Relaxed structures: SnC

A uniaxial stress strained SnC along [001]. Positive strain is tensile. The atoms and the rest of the lattice relaxed, so that the only stress is the imposed one.

SnC (P42/mnm), relaxed in rev-vdW-DF2 (VASP):
{"group": "P4_2/mnm", "cell": {"a": 6.173, "c": 3.582}, "sites": [["C", "4g", 0.179, 0.821, 0], ["Sn", "4f", 0.1813, 0.1813, 0]]}

SnC (P42/mnm), relaxed in r2SCAN+D3(BJ)-ATM (our DFT code):
{"group": "P4_2/mnm", "cell": {"a": 6.13, "c": 3.559}, "sites": [["C", "4g", 0.1795, 0.8205, 0], ["Sn", "4f", 0.1809, 0.1809, 0]]}

SnC (P42/mnm), -0.5% uniaxial strain along [001], relaxed in r2SCAN (our DFT code):
{"group": "P4_2/mnm", "cell": {"a": 6.156, "c": 3.548}, "sites": [["C", "4g", 0.179, 0.821, 0], ["Sn", "4f", 0.1807, 0.1807, 0]]}

SnC (P42/mnm), -0.5% uniaxial strain along [001], relaxed in PBEsol (our DFT code):
{"group": "P4_2/mnm", "cell": {"a": 6.139, "c": 3.539}, "sites": [["C", "4g", 0.1788, 0.8212, 0], ["Sn", "4f", 0.1809, 0.1809, 0]]}

SnC (P42/mnm), -0.5% uniaxial strain along [001], relaxed in rev-vdW-DF2 (VASP):
{"group": "P4_2/mnm", "cell": {"a": 6.18, "c": 3.564}, "sites": [["C", "4g", 0.1786, 0.8214, 0], ["Sn", "4f", 0.1811, 0.1811, 0]]}

SnC (P42/mnm), -0.5% uniaxial strain along [001], relaxed in r2SCAN+D3(BJ)-ATM (our DFT code):
{"group": "P4_2/mnm", "cell": {"a": 6.138, "c": 3.541}, "sites": [["C", "4g", 0.1791, 0.8209, 0], ["Sn", "4f", 0.1807, 0.1807, 0]]}

SnC (P42/mnm), +0.5% uniaxial strain along [001], relaxed in r2SCAN (our DFT code):
{"group": "P4_2/mnm", "cell": {"a": 6.141, "c": 3.584}, "sites": [["C", "4g", 0.1798, 0.8202, 0], ["Sn", "4f", 0.181, 0.181, 0]]}

SnC (P42/mnm), +0.5% uniaxial strain along [001], relaxed in PBEsol (our DFT code):
{"group": "P4_2/mnm", "cell": {"a": 6.124, "c": 3.575}, "sites": [["C", "4g", 0.1796, 0.8204, 0], ["Sn", "4f", 0.1812, 0.1812, 0]]}

SnC (P42/mnm), +0.5% uniaxial strain along [001], relaxed in rev-vdW-DF2 (VASP):
{"group": "P4_2/mnm", "cell": {"a": 6.165, "c": 3.599}, "sites": [["C", "4g", 0.1794, 0.8206, 0], ["Sn", "4f", 0.1815, 0.1815, 0]]}

SnC (P42/mnm), +0.5% uniaxial strain along [001], relaxed in r2SCAN+D3(BJ)-ATM (our DFT code):
{"group": "P4_2/mnm", "cell": {"a": 6.123, "c": 3.576}, "sites": [["C", "4g", 0.1799, 0.8201, 0], ["Sn", "4f", 0.1811, 0.1811, 0]]}

SnC (P42/mnm), +1% uniaxial strain along [001], relaxed in r2SCAN (our DFT code):
{"group": "P4_2/mnm", "cell": {"a": 6.133, "c": 3.601}, "sites": [["C", "4g", 0.1802, 0.8198, 0], ["Sn", "4f", 0.1812, 0.1812, 0]]}

SnC (P42/mnm), +1% uniaxial strain along [001], relaxed in PBEsol (our DFT code):
{"group": "P4_2/mnm", "cell": {"a": 6.116, "c": 3.592}, "sites": [["C", "4g", 0.18, 0.82, 0], ["Sn", "4f", 0.1814, 0.1814, 0]]}

SnC (P42/mnm), +1% uniaxial strain along [001], relaxed in rev-vdW-DF2 (VASP):
{"group": "P4_2/mnm", "cell": {"a": 6.158, "c": 3.617}, "sites": [["C", "4g", 0.1798, 0.8202, 0], ["Sn", "4f", 0.1817, 0.1817, 0]]}

SnC (P42/mnm), +1% uniaxial strain along [001], relaxed in r2SCAN+D3(BJ)-ATM (our DFT code):
{"group": "P4_2/mnm", "cell": {"a": 6.115, "c": 3.594}, "sites": [["C", "4g", 0.1803, 0.8197, 0], ["Sn", "4f", 0.1813, 0.1813, 0]]}

SnC (P42/mnm), +1% uniaxial strain along [001], other dimensions held, relaxed in r2SCAN (our DFT code):
{"group": "P4_2/mnm", "cell": {"a": 6.148, "c": 3.601}, "sites": [["C", "4g", 0.18, 0.82, 0], ["Sn", "4f", 0.1811, 0.1811, 0]]}

SnC (P42/mnm), +1% uniaxial strain along [001], other dimensions held, relaxed in PBEsol (our DFT code):
{"group": "P4_2/mnm", "cell": {"a": 6.132, "c": 3.592}, "sites": [["C", "4g", 0.1798, 0.8202, 0], ["Sn", "4f", 0.1813, 0.1813, 0]]}

SnC (P42/mnm), +1% uniaxial strain along [001], other dimensions held, relaxed in rev-vdW-DF2 (VASP):
{"group": "P4_2/mnm", "cell": {"a": 6.173, "c": 3.617}, "sites": [["C", "4g", 0.1796, 0.8204, 0], ["Sn", "4f", 0.1816, 0.1816, 0]]}

SnC (P42/mnm), +1% uniaxial strain along [001], other dimensions held, relaxed in r2SCAN+D3(BJ)-ATM (our DFT code):
{"group": "P4_2/mnm", "cell": {"a": 6.13, "c": 3.594}, "sites": [["C", "4g", 0.1801, 0.8199, 0], ["Sn", "4f", 0.1812, 0.1812, 0]]}
